Relaxed structures: Co5Pt2Pd

In Co5Pt2Pd, one Pt atom in 8 (next to 6 Co, 4 Pd and 2 Pt) was replaced by Ga, Ag or Au. All runs used one cell of 32 atoms, in which the atoms and the lattice relaxed.

Co5Pt2Pd (Pmm2), spin-polarized, relaxed in PBEsol:
{"group": "Pmm2", "cell": {"a": 3.691, "b": 3.698, "c": 7.187}, "sites": [["Co", "1a", 0, 0, 0.2313], ["Co", "1b", 0, 0.5, 0.0106], ["Co", "1c", 0.5, 0, 0.0112], ["Co", "1d", 0.5, 0.5, 0.2307], ["Co", "1d", 0.5, 0.5, 0.7713], ["Pd", "1c", 0.5, 0, 0.4889], ["Pt", "1a", 0, 0, 0.7686], ["Pt", "1b", 0, 0.5, 0.4875]]}

Ga substituting for Pt (next to 6 Co, 4 Pd and 2 Pt) in Co5Pt2Pd (Pmm2), 1 in 8, spin-polarized, relaxed in PBEsol:
{"group": "Fmm2", "cell": {"a": 7.345, "b": 14.709, "c": 14.452}, "sites": [["Co", "4a", 0, 0, 0.4945], ["Co", "4a", 0, 0, 0.9934], ["Co", "8b", 0.25, 0.25, 0.3835], ["Co", "8c", 0, 0.1249, 0.1148], ["Co", "8c", 0, 0.125, 0.3842], ["Co", "8c", 0, 0.1267, 0.6122], ["Co", "8c", 0, 0.1274, 0.8867], ["Co", "8c", 0, 0.2495, 0.4951], ["Co", "8d", 0.2463, 0, 0.386], ["Co", "16e", 0.2496, 0.1257, 0.4944], ["Ga", "4a", 0, 0, 0.754], ["Pd", "16e", 0.2396, 0.1221, 0.7556], ["Pt", "4a", 0, 0, 0.2559], ["Pt", "8b", 0.25, 0.25, 0.1169], ["Pt", "8c", 0, 0.2467, 0.2566], ["Pt", "8d", 0.2486, 0, 0.6152]]}

Ag substituting for Pt (next to 6 Co, 4 Pd and 2 Pt) in Co5Pt2Pd (Pmm2), 1 in 8, spin-polarized, relaxed in PBEsol:
{"group": "Fmm2", "cell": {"a": 7.399, "b": 14.774, "c": 14.402}, "sites": [["Ag", "4a", 0, 0, 0.7559], ["Co", "4a", 0, 0, 0.4965], ["Co", "4a", 0, 0, 0.9914], ["Co", "8b", 0.25, 0.25, 0.3841], ["Co", "8c", 0, 0.1248, 0.3844], ["Co", "8c", 0, 0.1252, 0.1141], ["Co", "8c", 0, 0.1259, 0.6127], ["Co", "8c", 0, 0.1285, 0.8864], ["Co", "8c", 0, 0.249, 0.4953], ["Co", "8d", 0.2423, 0, 0.3862], ["Co", "16e", 0.2494, 0.1256, 0.4943], ["Pd", "16e", 0.2498, 0.1249, 0.2556], ["Pt", "4a", 0, 0, 0.2559], ["Pt", "8b", 0.25, 0.25, 0.1162], ["Pt", "8c", 0, 0.2494, 0.7563], ["Pt", "8d", 0.2466, 0, 0.1146]]}

Au substituting for Pt (next to 6 Co, 4 Pd and 2 Pt) in Co5Pt2Pd (Pmm2), 1 in 8, spin-polarized, relaxed in PBEsol:
{"group": "Fmm2", "cell": {"a": 7.406, "b": 14.781, "c": 14.403}, "sites": [["Au", "4a", 0, 0, 0.7564], ["Co", "4a", 0, 0, 0.4958], ["Co", "4a", 0, 0, 0.9928], ["Co", "8b", 0.25, 0.25, 0.3843], ["Co", "8c", 0, 0.1249, 0.3846], ["Co", "8c", 0, 0.1253, 0.114], ["Co", "8c", 0, 0.1257, 0.613], ["Co", "8c", 0, 0.1277, 0.8861], ["Co", "8c", 0, 0.2493, 0.4952], ["Co", "8d", 0.2441, 0, 0.3858], ["Co", "16e", 0.2495, 0.1254, 0.4943], ["Pd", "16e", 0.2488, 0.1254, 0.2555], ["Pt", "4a", 0, 0, 0.256], ["Pt", "8b", 0.25, 0.25, 0.1159], ["Pt", "8c", 0, 0.2495, 0.7563], ["Pt", "8d", 0.247, 0, 0.1146]]}
